Monoclinic SmGdLu2S6 from first principles

The starting structure is that of SmLuSe3 (P21/m), with the Sm on one of its sites replaced by Gd, and Se replaced by S.

Method
VASP relaxed the atoms and the lattice in PBE+U, with PBE PAW potentials (S, Sm_3, Gd, Lu_3), a 520 eV cutoff, Gaussian smearing of 0.05 eV, U = 6 eV on Gd f and 2×6×2 k-points along the computed cell's own vectors. The spins are collinear and spin–orbit coupling is left out, so no moment has an orbital part. An atom's moment is the part within a sphere round it, so the atoms' moments needn't add up to the cell's. In a test, a search of spin orders like the one below ended with antiparallel spins for three in four known antiferromagnets, and with parallel ones for seven in eight ferromagnets.

Computing times, on virtual CPUs of a shared server
Method | k-points | Work | Runs | Total CPU time
PBE+U (VASP) | 2×6×2 | 1 cell of 20 atoms, relaxed | 3 | 7 h
A total includes any relaxation, mostly from another method's geometry, and further runs for band edges, spin states, other properties or references, whose cells and meshes can differ.

The 4f electrons of Sm are frozen in the core, as in Sm³⁺, so no computed moment includes theirs. By Hund's rules the free ion has 0.71 μB, from spin and orbit together, and a crystal's field can lower that. The PBE+U formation energy is against the pure elements, each relaxed by the same method. It includes the fitted corrections of Wang et al. (2021) that the Materials Project uses: −0.503 eV for each S. In a test on known compounds, such values lay typically 0.05 eV per atom from measured enthalpies, and over 0.18 in one case of ten. It doesn't show whether the crystal is stable against other compounds.

Results
Property | Method and value
Net spin moment of the 20-atom cell, without the 4f electrons of Sm | PBE+U gives 14.00 μB
Formation energy | PBE+U gives −2.374 eV/atom
Volume | PBE+U gives 23.01 Å³ per atom

In PBE+U the state given has parallel spins, and a gap at the computed k-points. Its spins started with sizes of 7 μB on Gd. The crystal was first relaxed from a start with parallel spins, and one other pattern of signs was then tried at that geometry. The first state is the one given. The other had antiparallel spins that cancel, and lay within 1 meV per atom of Gd of it, above or below. So small a difference leaves the true order open. The relaxation kept the symmetry of the atoms and their starting spins. Any distortions of under 0.02 Å were then averaged out.

Structure
The crystal is monoclinic (P21/m). Its 20-atom cell in fractional coordinates:
a, b, c = 10.98, 3.933, 11.249 Å; α, β, γ = 90°, 108.64°, 90°
S 0.6047 0.25 0.9395
S 0.3953 0.75 0.0605
S 0.2647 0.25 0.7321
S 0.7353 0.75 0.2679
S 0.1908 0.25 0.2429
S 0.8092 0.75 0.7571
S 0.0811 0.25 0.9063
S 0.9189 0.75 0.0937
S 0.887 0.25 0.5378
S 0.113 0.75 0.4622
S 0.5176 0.25 0.3801
S 0.4824 0.75 0.6199
Sm 0.95 0.25 0.3036
Sm 0.05 0.75 0.6964
Gd 0.319 0.25 0.4965
Gd 0.681 0.75 0.5035
Lu 0.8404 0.25 0.9163
Lu 0.1596 0.75 0.0837
Lu 0.5606 0.25 0.1641
Lu 0.4394 0.75 0.8359

Spin moments in μB, without the 4f electrons of Sm, in the same order of atoms:
PBE+U: 0.00 0.00 −0.01 −0.01 −0.01 −0.01 0.00 0.00 −0.02 −0.02 −0.03 −0.03 0.00 0.00 6.86 6.86 0.00 0.00 0.00 0.00